Crystal record: Cs2HgGeCl6 (Fm-3m)

This crystal was built from Cs2CdGeCl6 (Fm-3m) by replacing Cd by Hg.

Structure relaxed by HSE06 in the program VASP. Relaxed separately: r2SCAN (VASP) and the machine-learned potential PET-MAD-S 1.6.

Computing times, on virtual CPUs of a shared Intel Xeon server
Method | k-points | One run
HSE06 (VASP) | 2×2×2 | 6.4 min on 1 CPU
r2SCAN (VASP) | 5×5×5 | 2.3 min on 2 CPUs
mBJ (VASP) | 5×5×5 | 8.4 min on 1 CPU
HSE12 (VASP) | 2×2×2 | 1.9 min on 6 CPUs
PET-MAD-S 1.6 | n/a | under 1 s on 1 CPU
One run is the wall time to compute the 10-atom cell from scratch, at fixed geometry with those k-points, plus any analysis of its bands, orbitals and charges, which differs between methods. Semilocal runs correct the energies, forces and stresses of HSE06 (VASP) and HSE12 (VASP) for a coarse k-mesh, and a single run's time leaves them out.

A machine-learned potential finds that this structure, once disturbed, distorts and gains at least 23 meV per atom. Spin-orbit coupling is left out of the properties listed below, though the crystal holds Hg. The HSE06 k-mesh is coarse, which can put its gap about 0.05 eV off.

The crystal is cubic (Fm-3m). Its primitive cell in POSCAR format:
Cs2HgGeCl6
1.0
0 5.3225 5.3225
5.3225 0 5.3225
5.3225 5.3225 0
Cl Ge Hg Cs
6 1 1 2
Direct
0.7474 0.2526 0.2526
0.2526 0.7474 0.7474
0.2526 0.7474 0.2526
0.7474 0.2526 0.7474
0.2526 0.2526 0.7474
0.7474 0.7474 0.2526
0.5 0.5 0.5
0 0 0
0.25 0.25 0.25
0.75 0.75 0.75

Band gap (eV): HSE06 gives 1.41, r2SCAN gives 0.75
Formation energy (eV/atom): HSE06 gives −1.317, r2SCAN gives −1.450, PET-MAD-S 1.6 gives −1.484
Volume per atom (Å³): HSE06 gives 30.16, r2SCAN gives 29.74, PET-MAD-S 1.6 gives 29.74
Bulk modulus (GPa): PET-MAD-S 1.6 gives 31
Harmonic-mean electron mass (m_e): r2SCAN gives 0.233

In HSE06 the gap is indirect; the valence edge is mainly Cl p and Ge s; the conduction edge is mainly Hg s and Ge p. PBEsol in the program VASP disagrees on the band gap, giving 0.39 eV.

At 0 K, HSE06 finds no imaginary vibration at the zone centre, though PET-MAD-S 1.6 finds it unstable, with imaginary vibration in a supercell of 80 atoms (down to 118i cm⁻¹).